Crystal record: Pt3AuAg (P-1)

This crystal was built from Au4Ag (C2/m; itself made from Au by substitution) by replacing 75% of the Au by Pt in an ordered pattern.

How was it computed?
We optimised the atoms and lattice with plane-wave PBEsol in VASP, keeping the symmetry. For comparison we relaxed it with the machine-learned potential PET-OMat-S.

Computing times, on virtual CPUs of a shared server
Method | k-points | One run
PBEsol (VASP) | 9×8×7 | 3.6 min on 6 CPUs
PET-OMat-S | n/a | under 1 s on 1 CPU
One run is the wall time to compute the 10-atom cell from scratch, at fixed geometry with those k-points, plus any analysis of its bands, orbitals and charges, which differs between methods.

The density of states is a broadened average over interpolated bands, and can be 20% or more from the value at the Fermi level itself.

Where are the atoms?
Triclinic, P-1 (No. 2), with a = 4.915 Å, b = 5.583 Å, c = 6.262 Å, α = 102.8°, β = 97.6°, γ = 107.1°
Ag 2i (0.002, 0.752, 0.001)
Pt 2i (0.587, 0.445, 0.195), 2i (0.404, 0.051, 0.806), 2i (0.203, 0.151, 0.411)
Au 2i (0.200, 0.650, 0.403)

What is known of its stability?
At 0 K, PET-OMat-S finds no imaginary vibration in a supercell of 80 atoms. In PBEsol it is unstable against its elements.

What does the calculation predict?
Formation energy (eV/atom): PBEsol gives 0.042, PET-OMat-S gives 0.019
Volume per atom (Å³): PBEsol gives 15.66, PET-OMat-S gives 16.40
Bulk modulus (GPa): PET-OMat-S gives 176
Density of states within 0.4 eV of E_F (states/eV per atom): PBEsol gives 0.87

It has no band gap in PBEsol, and the states at the Fermi level are mainly Pt d. The force field EAM disagrees on the bulk modulus, giving 227 GPa.